Relaxed structures: Y2CuNi3Ge4

One point defect at a time was put into Y2CuNi3Ge4: Ge vacancy (site 1 of 3); Ge vacancy (site 2 of 3). The perfect cell has 30 atoms. Its lattice was held, and the atoms relaxed.

Y2CuNi3Ge4 (P-4m2), relaxed in r2SCAN:
{"group": "P-4m2", "cell": {"a": 4.058, "c": 9.686}, "sites": [["Cu", "1b", 0.5, 0.5, 0], ["Ge", "1c", 0.5, 0.5, 0.5], ["Ge", "1d", 0, 0, 0.5], ["Ge", "2g", 0, 0.5, 0.135], ["Ni", "1a", 0, 0, 0], ["Ni", "2g", 0, 0.5, 0.3762], ["Y", "2g", 0, 0.5, 0.7502]]}

Y2CuNi3Ge4 (P-4m2), relaxed in PBEsol:
{"group": "P-4m2", "cell": {"a": 4.032, "c": 9.63}, "sites": [["Cu", "1b", 0.5, 0.5, 0], ["Ge", "1c", 0.5, 0.5, 0.5], ["Ge", "1d", 0, 0, 0.5], ["Ge", "2g", 0, 0.5, 0.1349], ["Ni", "1a", 0, 0, 0], ["Ni", "2g", 0, 0.5, 0.3753], ["Y", "2g", 0, 0.5, 0.7502]]}

Y2CuNi3Ge4 (P-4m2), relaxed in r2SCAN+rVV10:
{"group": "P-4m2", "cell": {"a": 4.043, "c": 9.657}, "sites": [["Cu", "1b", 0.5, 0.5, 0], ["Ge", "1c", 0.5, 0.5, 0.5], ["Ge", "1d", 0, 0, 0.5], ["Ge", "2g", 0, 0.5, 0.135], ["Ni", "1a", 0, 0, 0], ["Ni", "2g", 0, 0.5, 0.376], ["Y", "2g", 0, 0.5, 0.7501]]}

A neutral Ge vacancy (site 1 of 3) in Y2CuNi3Ge4 (P-4m2), 30-atom cell, relaxed in r2SCAN:
{"group": "C222", "cell": {"a": 5.738, "b": 17.215, "c": 9.686}, "sites": [["Cu", "2b", 0, 0.5, 0], ["Cu", "4g", 0, 0.1645, 0], ["Ge", "2d", 0, 0, 0.5], ["Ge", "4h", 0, 0.1668, 0.5], ["Ge", "4h", 0, 0.336, 0.5], ["Ge", "4k", 0.25, 0.25, 0.1351], ["Ge", "8l", 0.2478, 0.4177, 0.8605], ["Ni", "2a", 0, 0, 0], ["Ni", "4g", 0, 0.3347, 0], ["Ni", "4k", 0.25, 0.25, 0.377], ["Ni", "8l", 0.2403, 0.4202, 0.6186], ["Y", "4k", 0.25, 0.25, 0.7494], ["Y", "8l", 0.247, 0.0832, 0.2531]]}

A neutral Ge vacancy (site 1 of 3) in Y2CuNi3Ge4 (P-4m2), 30-atom cell, relaxed in PBEsol:
{"group": "C222", "cell": {"a": 5.702, "b": 17.107, "c": 9.63}, "sites": [["Cu", "2b", 0, 0.5, 0], ["Cu", "4g", 0, 0.1639, 0], ["Ge", "2d", 0, 0, 0.5], ["Ge", "4h", 0, 0.1656, 0.5], ["Ge", "4h", 0, 0.3351, 0.5], ["Ge", "4k", 0.25, 0.25, 0.1343], ["Ge", "8l", 0.2476, 0.4178, 0.8595], ["Ni", "2a", 0, 0, 0], ["Ni", "4g", 0, 0.3353, 0], ["Ni", "4k", 0.25, 0.25, 0.3761], ["Ni", "8l", 0.2331, 0.4224, 0.6172], ["Y", "4k", 0.25, 0.25, 0.7494], ["Y", "8l", 0.2459, 0.0835, 0.2529]]}

A neutral Ge vacancy (site 1 of 3) in Y2CuNi3Ge4 (P-4m2), 30-atom cell, relaxed in r2SCAN+rVV10:
{"group": "C222", "cell": {"a": 5.717, "b": 17.152, "c": 9.657}, "sites": [["Cu", "2b", 0, 0.5, 0], ["Cu", "4g", 0, 0.1644, 0], ["Ge", "2d", 0, 0, 0.5], ["Ge", "4h", 0, 0.1664, 0.5], ["Ge", "4h", 0, 0.3358, 0.5], ["Ge", "4k", 0.25, 0.25, 0.135], ["Ge", "8l", 0.2478, 0.4177, 0.8602], ["Ni", "2a", 0, 0, 0], ["Ni", "4g", 0, 0.3348, 0], ["Ni", "4k", 0.25, 0.25, 0.3769], ["Ni", "8l", 0.2376, 0.421, 0.618], ["Y", "4k", 0.25, 0.25, 0.7493], ["Y", "8l", 0.2468, 0.0833, 0.2531]]}

A neutral Ge vacancy (site 2 of 3) in Y2CuNi3Ge4 (P-4m2), 30-atom cell, relaxed in r2SCAN:
{"group": "C222", "cell": {"a": 5.738, "b": 17.215, "c": 9.686}, "sites": [["Cu", "2b", 0, 0.5, 0], ["Cu", "4g", 0, 0.165, 0], ["Ge", "2c", 0, 0.5, 0.5], ["Ge", "4h", 0, 0.164, 0.5], ["Ge", "4h", 0, 0.3332, 0.5], ["Ge", "4k", 0.25, 0.25, 0.1348], ["Ge", "8l", 0.2474, 0.0822, 0.8603], ["Ni", "2a", 0, 0, 0], ["Ni", "4g", 0, 0.336, 0], ["Ni", "4k", 0.25, 0.25, 0.3768], ["Ni", "8l", 0.2398, 0.0795, 0.6183], ["Y", "4k", 0.25, 0.25, 0.7495], ["Y", "8l", 0.2458, 0.4165, 0.2531]]}

A neutral Ge vacancy (site 2 of 3) in Y2CuNi3Ge4 (P-4m2), 30-atom cell, relaxed in PBEsol:
{"group": "C222", "cell": {"a": 5.702, "b": 17.107, "c": 9.63}, "sites": [["Cu", "2b", 0, 0.5, 0], ["Cu", "4g", 0, 0.1646, 0], ["Ge", "2c", 0, 0.5, 0.5], ["Ge", "4h", 0, 0.1648, 0.5], ["Ge", "4h", 0, 0.3344, 0.5], ["Ge", "4k", 0.25, 0.25, 0.1343], ["Ge", "8l", 0.2474, 0.0821, 0.8593], ["Ni", "2a", 0, 0, 0], ["Ni", "4g", 0, 0.3364, 0], ["Ni", "4k", 0.25, 0.25, 0.3761], ["Ni", "8l", 0.2332, 0.0775, 0.6171], ["Y", "4k", 0.25, 0.25, 0.7493], ["Y", "8l", 0.2451, 0.4163, 0.2528]]}

A neutral Ge vacancy (site 2 of 3) in Y2CuNi3Ge4 (P-4m2), 30-atom cell, relaxed in r2SCAN+rVV10:
{"group": "C222", "cell": {"a": 5.717, "b": 17.152, "c": 9.657}, "sites": [["Cu", "2b", 0, 0.5, 0], ["Cu", "4g", 0, 0.1649, 0], ["Ge", "2c", 0, 0.5, 0.5], ["Ge", "4h", 0, 0.1642, 0.5], ["Ge", "4h", 0, 0.3336, 0.5], ["Ge", "4k", 0.25, 0.25, 0.1348], ["Ge", "8l", 0.2473, 0.0821, 0.8599], ["Ni", "2a", 0, 0, 0], ["Ni", "4g", 0, 0.3361, 0], ["Ni", "4k", 0.25, 0.25, 0.3767], ["Ni", "8l", 0.2371, 0.0787, 0.6178], ["Y", "4k", 0.25, 0.25, 0.7494], ["Y", "8l", 0.2456, 0.4164, 0.253]]}
